Relaxed structures: WMoS2Se2

A uniaxial stress strained WMoS2Se2 along [1-100]. Positive strain is tensile. Indices refer to the conventional cell of the ordered crystal (P-6m2). The atoms and the rest of the lattice relaxed, so that the only stress is the imposed one.

WMoS2Se2 (P-6m2), -2% uniaxial strain along [1-100], relaxed in PBE+D3(BJ):
{"group": "Amm2", "cell": {"a": 12.494, "b": 3.225, "c": 5.45}, "sites": [["Mo", "2a", 0, 0, 0.3336], ["S", "4c", 0.3748, 0, 0.3313], ["Se", "4c", 0.1367, 0, 0.6688], ["W", "2b", 0.5, 0, 0.6662]]}

WMoS2Se2 (P-6m2), -1% uniaxial strain along [1-100], relaxed in PBE+D3(BJ):
{"group": "Amm2", "cell": {"a": 12.477, "b": 3.217, "c": 5.505}, "sites": [["Mo", "2a", 0, 0, 0.3335], ["S", "4c", 0.375, 0, 0.3323], ["Se", "4c", 0.1365, 0, 0.6677], ["W", "2b", 0.5, 0, 0.6664]]}

WMoS2Se2 (P-6m2), +1% uniaxial strain along [1-100], relaxed in PBE+D3(BJ):
{"group": "Amm2", "cell": {"a": 12.441, "b": 3.204, "c": 5.617}, "sites": [["Mo", "2a", 0, 0, 0.6668], ["S", "4c", 0.3753, 0, 0.6657], ["Se", "4c", 0.1361, 0, 0.3343], ["W", "2b", 0.5, 0, 0.3331]]}

WMoS2Se2 (P-6m2), +2% uniaxial strain along [1-100], relaxed in PBE+D3(BJ):
{"group": "Amm2", "cell": {"a": 12.422, "b": 3.198, "c": 5.672}, "sites": [["Mo", "2a", 0, 0, 0.667], ["S", "4c", 0.3755, 0, 0.6648], ["Se", "4c", 0.1359, 0, 0.3353], ["W", "2b", 0.5, 0, 0.3328]]}

WMoS2Se2 (P-6m2), +2% uniaxial strain along [1-100], other dimensions held, relaxed in PBE+D3(BJ):
{"group": "Amm2", "cell": {"a": 12.459, "b": 3.211, "c": 5.672}, "sites": [["Mo", "2a", 0, 0, 0.6669], ["S", "4c", 0.376, 0, 0.6652], ["Se", "4c", 0.1354, 0, 0.3349], ["W", "2b", 0.5, 0, 0.3329]]}
